Trigonal CsCdP3O6 from first principles

CsCdP3O6 was built from CsCdN3O6 (R3) by replacing N by P.

We optimised the atoms and lattice with plane-wave PBEsol in VASP, keeping the symmetry. We then ran mBJ (VASP) on the result. For comparison we relaxed it with the machine-learned potential MACE-MPA-0+D3(BJ).

Computing times, on virtual CPUs of a shared AMD EPYC server
Method | k-points | One run
PBEsol (VASP) | 4×4×4 | 1.9 min on 1 CPU
mBJ (VASP) | 4×4×4 | 4.3 min on 1 CPU
MACE-MPA-0+D3(BJ) | n/a | under 1 s on 1 CPU
One run is the wall time to compute the 11-atom cell from scratch, at fixed geometry with those k-points, plus any analysis of its bands, orbitals and charges, which differs between methods.

An atom moved by 0.9 Å as the cell relaxed, so its bonds may not be those that it was built with. The cell's proportions changed by 52% as it relaxed. The formation energy's elemental references include orthorhombic P.

Property | PBEsol | mBJ | MACE-MPA-0+D3(BJ)
Band gap (eV) | 3.15 | 5.19 | n/a
Formation energy (eV/atom) | −1.779 | n/a | −1.864
Volume per atom (Å³) | 17.30 | n/a | 17.58
Mean static permittivity | 7.8 | n/a | n/a
Bulk modulus (GPa) | 40 | n/a | 34
Harmonic-mean electron mass (m_e) | 0.887 | 1.131 | n/a

In PBEsol the gap is indirect; the valence edge is mainly O p and P p.

At 0 K, PBEsol finds no imaginary vibration at the zone centre.

The crystal is trigonal (R3). Its primitive cell in POSCAR format:
CsCdP3O6
1.0
4.6941 2.7102 2.4924
-4.6941 2.7102 2.4924
0 -5.4203 2.4924
P O Cd Cs
3 6 1 1
Direct
0.9249 0.0613 0.5458
0.0613 0.5458 0.9249
0.5458 0.9249 0.0613
0.9875 0.3648 0.6425
0.6425 0.9875 0.3648
0.3856 0.0829 0.0142
0.0142 0.3856 0.0829
0.0829 0.0142 0.3856
0.3648 0.6425 0.9875
0.9533 0.9533 0.9533
0.4667 0.4667 0.4667

Cd has 3 O at 2.42 and 3 P at 2.64 Å.